Relaxed structures from a DFT study of Mn on C's site in SiC (F-43m); Mn relaxed off the site, like an interstitial beside a vacancy

They can include metastable forms, forms that only their symmetry keeps from distorting, and reference structures, such as a clean host or a free molecule. Many lattices were held, and may come from another functional.

A supercell with the defect (31 C, 1 Mn and 32 Si atoms, charge +2, net moment 3 μB), relaxed in r2SCAN:
64
Lattice="0 8.7081 0 -8.7081 0 0 0 0 8.7081" pbc="T T T"
Si -4.273 0.001 0.001
Si -6.531 6.451 0.001
Mn -6.776 0.246 0.246
C -3.262 1.099 1.099
C -1.07 3.248 1.07
C -5.412 3.322 1.108
C -7.63 5.44 1.099
C -3.263 5.44 1.096
C -5.431 7.608 1.091
C -1.144 7.59 1.108
Si -4.353 2.183 2.184
Si -0.025 2.203 2.203
Si -6.524 4.373 2.19
Si -2.172 4.35 2.186
Si -4.342 6.519 2.203
Si -0.006 6.531 2.184
Si -2.195 8.702 2.19
Si -6.464 8.642 2.397
C -1.07 1.07 3.248
C -7.6 3.248 3.248
C -5.412 1.108 3.322
C -3.26 3.263 3.263
C -5.443 5.445 3.277
C -1.085 5.438 3.263
C -7.639 7.59 3.322
C -3.267 7.621 3.277
Si -6.524 2.19 4.373
Si -2.172 2.185 4.35
Si -4.345 4.355 4.355
Si -0.008 4.35 4.35
Si -6.528 6.508 4.377
Si -2.177 6.523 4.355
Si -4.33 8.706 4.377
Si -0.012 8.702 4.373
C -7.63 1.099 5.44
C -3.263 1.096 5.441
C -5.443 3.277 5.445
C -1.085 3.263 5.438
C -7.626 5.44 5.441
C -3.264 5.441 5.441
C -5.433 7.611 5.439
C -1.099 7.621 5.445
Si -6.531 0.001 6.452
Si -4.342 2.203 6.52
Si -0.006 2.183 6.531
Si -6.528 4.376 6.508
Si -2.177 4.355 6.523
Si -4.348 6.526 6.526
Si -0.025 6.519 6.52
Si -2.199 8.706 6.508
C -5.431 1.091 7.609
C -1.144 1.108 7.59
C -7.639 3.322 7.59
C -3.267 3.277 7.621
C -5.433 5.439 7.611
C -1.099 5.445 7.621
C -7.621 7.608 7.609
C -3.261 7.611 7.611
Si -6.465 2.397 8.642
Si -0.219 8.642 8.642
Si -2.195 2.19 8.702
Si -4.33 4.376 8.706
Si -0.012 4.373 8.702
Si -2.199 6.508 8.706

A supercell with the defect (107 C, 1 Mn and 108 Si atoms, charge +2, net moment 3 μB), relaxed in r2SCAN:
216
Lattice="0 13.0622 0 -13.0622 0 0 0 0 13.0622" pbc="T T T"
Si -8.62 0.001 0.001
Si -6.52 2.19 -0.001
Si -6.523 6.539 0
Si -8.699 8.699 0.004
Si -4.362 8.7 0
Si -0.013 8.697 -0.001
Si -10.886 10.797 0.001
Si -6.522 10.876 0.004
Mn -11.134 0.249 0.25
C -7.609 1.099 1.099
C -3.273 1.088 1.089
C -1.068 3.246 1.063
C -9.759 3.326 1.105
C -5.441 3.271 1.091
C -11.974 5.45 1.088
C -3.26 5.437 1.086
C -7.605 5.46 1.093
C -9.796 7.622 1.092
C -5.441 7.618 1.091
C -1.094 7.618 1.091
C -11.984 9.786 1.099
C -7.621 9.798 1.093
C -3.283 9.782 1.093
C -1.149 11.935 1.105
C -9.785 11.962 1.09
C -5.445 11.973 1.092
Si -6.52 -0.001 2.19
Si -8.699 2.186 2.186
Si -4.359 2.179 2.179
Si -0.028 2.205 2.205
Si -10.875 4.386 2.183
Si -6.526 4.361 2.181
Si -2.176 4.353 2.181
Si -8.702 6.538 2.182
Si -4.351 6.529 2.181
Si -0.002 6.536 2.179
Si -10.884 8.697 2.19
Si -6.526 8.704 2.185
Si -2.183 8.703 2.181
Si -8.692 10.869 2.206
Si -4.361 10.879 2.182
Si -0.009 10.876 2.186
Si -2.209 13.053 2.183
Si -10.813 12.991 2.404
C -1.069 1.063 3.246
C -11.948 3.246 3.246
C -9.758 1.105 3.327
C -5.441 1.091 3.271
C -7.618 3.269 3.269
C -3.258 3.26 3.261
C -5.438 5.441 3.268
C -1.083 5.435 3.261
C -9.793 5.452 3.274
C -11.976 7.618 3.271
C -7.617 7.62 3.271
C -3.265 7.615 3.268
C -9.799 9.793 3.275
C -5.443 9.794 3.271
C -1.093 9.795 3.27
C -11.99 11.935 3.327
C -7.616 11.976 3.275
C -3.275 11.97 3.274
Si -10.875 2.183 4.386
Si -6.526 2.181 4.36
Si -2.176 2.18 4.353
Si -8.704 4.36 4.36
Si -4.351 4.355 4.355
Si -0.004 4.353 4.353
Si -10.883 6.535 4.36
Si -6.526 6.53 4.358
Si -2.178 6.528 4.355
Si -8.702 8.702 4.364
Si -4.353 8.704 4.358
Si -0.004 8.703 4.36
Si -10.879 10.853 4.396
Si -6.525 10.879 4.364
Si -2.183 10.881 4.36
Si -8.676 13.055 4.396
Si -4.358 13.061 4.361
Si -0.006 13.053 4.386
C -11.974 1.088 5.45
C -3.26 1.087 5.437
C -5.438 3.267 5.442
C -1.084 3.26 5.435
C -11.972 5.437 5.437
C -7.617 5.444 5.444
C -3.263 5.44 5.44
C -9.796 7.619 5.447
C -5.441 7.618 5.444
C -1.091 7.615 5.442
C -7.618 9.795 5.448
C -3.267 9.793 5.444
C -5.442 11.973 5.447
C -7.605 1.093 5.46
C -9.793 3.274 5.452
C -11.978 9.782 5.46
C -9.793 11.969 5.455
C -1.097 11.97 5.452
Si -6.522 0 6.539
Si -8.702 2.183 6.538
Si -4.351 2.18 6.528
Si -0.002 2.179 6.536
Si -10.883 4.361 6.535
Si -6.526 4.358 6.53
Si -2.178 4.355 6.528
Si -8.704 6.532 6.532
Si -4.353 6.53 6.53
Si -0.004 6.529 6.528
Si -10.885 8.7 6.539
Si -6.528 8.705 6.533
Si -2.181 8.704 6.53
Si -8.702 10.879 6.541
Si -4.355 10.881 6.532
Si -0.005 10.879 6.538
Si -10.883 13.061 6.54
Si -2.184 13.061 6.535
C -9.796 1.092 7.622
C -5.441 1.092 7.618
C -1.094 1.091 7.618
C -11.976 3.271 7.618
C -7.617 3.27 7.621
C -3.265 3.267 7.615
C -9.796 5.447 7.62
C -5.441 5.444 7.618
C -1.091 5.441 7.615
C -11.976 7.618 7.618
C -7.619 7.62 7.62
C -3.267 7.618 7.618
C -9.797 9.793 7.622
C -5.443 9.795 7.62
C -1.094 9.794 7.62
C -11.977 11.973 7.622
C -7.616 11.974 7.622
C -3.27 11.973 7.619
Si -8.699 0.005 8.699
Si -4.362 0 8.699
Si -0.013 -0.001 8.697
Si -10.884 2.19 8.697
Si -6.527 2.184 8.704
Si -2.183 2.181 8.703
Si -8.702 4.364 8.702
Si -4.353 4.358 8.703
Si -0.004 4.361 8.703
Si -10.885 6.539 8.7
Si -6.528 6.533 8.705
Si -2.181 6.53 8.703
Si -8.705 8.707 8.707
Si -4.356 8.705 8.705
Si -0.008 8.704 8.703
Si -10.889 10.876 8.699
Si -6.53 10.883 8.707
Si -2.187 10.879 8.702
C -11.984 1.099 9.786
C -7.622 1.093 9.799
C -3.283 1.093 9.782
C -9.799 3.274 9.793
C -5.443 3.27 9.794
C -1.092 3.269 9.795
C -7.618 5.447 9.795
C -3.267 5.444 9.794
C -11.978 5.46 9.782
C -9.797 7.622 9.793
C -5.443 7.62 9.796
C -1.094 7.62 9.794
C -11.978 9.798 9.798
C -7.62 9.796 9.797
C -3.271 9.795 9.795
C -9.789 11.966 9.785
C -5.445 11.974 9.793
C -1.098 11.976 9.793
Si -10.886 0.002 10.797
Si -6.522 0.005 10.876
Si -8.692 2.206 10.869
Si -4.361 2.183 10.879
Si -0.009 2.186 10.876
Si -10.878 4.397 10.853
Si -6.525 4.364 10.879
Si -2.183 4.36 10.881
Si -8.702 6.541 10.879
Si -4.355 6.532 10.881
Si -0.005 6.538 10.879
Si -10.889 8.699 10.876
Si -6.53 8.707 10.883
Si -2.187 8.702 10.879
Si -8.702 10.88 10.879
Si -4.364 10.879 10.879
Si -0.029 10.869 10.869
Si -2.219 13.055 10.853
C -1.15 1.105 11.935
C -11.99 3.326 11.936
C -9.786 1.09 11.963
C -5.445 1.092 11.973
C -7.616 3.274 11.976
C -3.275 3.274 11.97
C -5.443 5.447 11.973
C -9.793 5.455 11.97
C -1.097 5.452 11.97
C -11.977 7.622 11.973
C -7.616 7.622 11.974
C -3.27 7.619 11.973
C -9.789 9.785 11.966
C -5.445 9.793 11.974
C -1.098 9.793 11.976
C -11.975 11.962 11.962
C -7.608 11.966 11.966
C -3.278 11.969 11.97
Si -10.814 2.403 12.991
Si -0.227 12.991 12.99
Si -2.209 2.183 13.052
Si -8.676 4.397 13.055
Si -4.358 4.361 13.06
Si -0.006 4.386 13.052
Si -10.883 6.54 13.06
Si -2.183 6.535 13.06
Si -2.219 10.853 13.056
Si -4.363 13.061 13.06

A supercell with the defect (31 C, 1 Mn and 32 Si atoms, charge +2, net moment 3 μB), relaxed in HSE06 with r2SCAN's correction to the forces for the k-mesh:
64
Lattice="0 8.6873 0 -8.6873 0 0 0 0 8.6873" pbc="T T T"
Si -4.265 0.003 0.001
Si -6.516 6.439 0.001
Mn -6.77 0.254 0.255
C -3.256 1.096 1.098
C -1.066 3.236 1.067
C -5.398 3.316 1.108
C -7.614 5.426 1.098
C -3.256 5.427 1.096
C -5.423 7.593 1.094
C -1.146 7.568 1.109
Si -4.342 2.18 2.178
Si -0.017 2.191 2.189
Si -2.165 4.339 2.178
Si -6.509 4.364 2.185
Si -4.332 6.506 2.197
Si -0.006 6.516 2.178
Si -2.191 8.682 2.185
Si -6.446 8.619 2.402
C -1.067 1.065 3.239
C -7.583 3.236 3.238
C -5.399 1.106 3.317
C -3.253 3.254 3.256
C -5.432 5.432 3.271
C -1.084 5.422 3.256
C -7.624 7.568 3.318
C -3.262 7.601 3.271
Si -2.165 2.18 4.337
Si -4.334 4.345 4.343
Si -0.006 4.339 4.337
Si -2.171 6.508 4.343
Si -4.319 -0.001 4.367
Si -6.509 2.186 4.362
Si -6.513 6.492 4.367
Si -0.013 8.682 4.363
C -7.614 1.096 5.428
C -3.256 1.094 5.428
C -5.431 3.269 5.433
C -1.084 3.254 5.425
C -7.611 5.427 5.428
C -3.258 5.427 5.429
C -5.423 7.593 5.428
C -1.099 7.601 5.434
Si -6.516 0.003 6.437
Si -2.195 -0.001 6.491
Si -4.331 2.199 6.503
Si -0.006 2.18 6.514
Si -2.171 4.345 6.506
Si -6.513 4.369 6.49
Si -4.338 6.512 6.51
Si -0.025 6.506 6.504
C -5.422 1.092 7.594
C -1.145 1.106 7.571
C -7.624 3.316 7.57
C -3.262 3.269 7.603
C -5.423 5.426 7.595
C -1.099 5.432 7.603
C -7.609 7.593 7.595
C -3.256 7.593 7.595
Si -6.444 2.405 8.616
Si -0.23 8.619 8.618
Si -2.191 2.186 8.681
Si -4.318 4.369 8.685
Si -0.013 4.364 8.681
Si -2.195 6.492 8.685

A supercell with the defect (31 C, 1 Mn and 32 Si atoms, charge +2, net moment 3 μB), relaxed in PBEsol with r2SCAN's correction to the forces for the k-mesh:
64
Lattice="0 8.7165 0 -8.7165 0 0 0 0 8.7165" pbc="T T T"
Si -4.266 0.001 0.001
Si -4.339 4.378 -0.001
Si -6.538 6.449 0.001
Si -2.197 6.52 -0.001
Mn -6.721 0.184 0.184
C -3.266 1.103 1.105
C -5.427 3.319 1.112
C -1.076 3.254 1.074
C -7.642 5.443 1.105
C -3.27 5.447 1.099
C -5.435 7.613 1.093
C -1.141 7.604 1.111
Si -4.363 2.187 2.186
Si -0.04 2.222 2.22
Si -6.532 4.379 2.192
Si -2.178 4.359 2.19
Si -4.348 6.529 2.207
Si -0.006 6.545 2.185
Si -2.197 8.713 2.191
Si -6.488 8.67 2.367
C -5.427 1.11 3.321
C -1.077 1.072 3.256
C -7.611 3.254 3.256
C -3.268 3.267 3.268
C -1.089 5.445 3.268
C -5.452 5.45 3.282
C -7.648 7.604 3.32
C -3.273 7.63 3.281
Si -4.339 0.001 4.376
Si -6.533 2.194 4.377
Si -2.178 2.191 4.358
Si -4.352 4.361 4.359
Si -0.01 4.359 4.357
Si -6.536 6.52 4.376
Si -2.18 6.532 4.359
Si -0.012 8.713 4.376
C -7.642 1.103 5.445
C -3.27 1.096 5.449
C -1.089 3.267 5.447
C -7.636 5.447 5.449
C -3.269 5.446 5.448
C -5.439 7.616 5.442
C -5.452 3.279 5.453
C -1.102 7.63 5.452
Si -6.539 0.001 6.446
Si -2.197 0.001 6.518
Si -4.349 2.208 6.528
Si -0.007 2.187 6.542
Si -6.537 4.378 6.518
Si -2.18 4.361 6.531
Si -4.352 6.533 6.532
Si -0.028 6.529 6.527
C -5.437 1.089 7.616
C -1.142 1.11 7.606
C -7.649 3.319 7.606
C -3.274 3.279 7.631
C -5.439 5.442 7.618
C -1.102 5.45 7.631
C -7.63 7.613 7.614
C -3.263 7.616 7.618
Si -2.198 2.194 8.712
Si -6.49 2.369 8.669
Si -0.012 4.379 8.711
Si -0.188 8.67 8.667
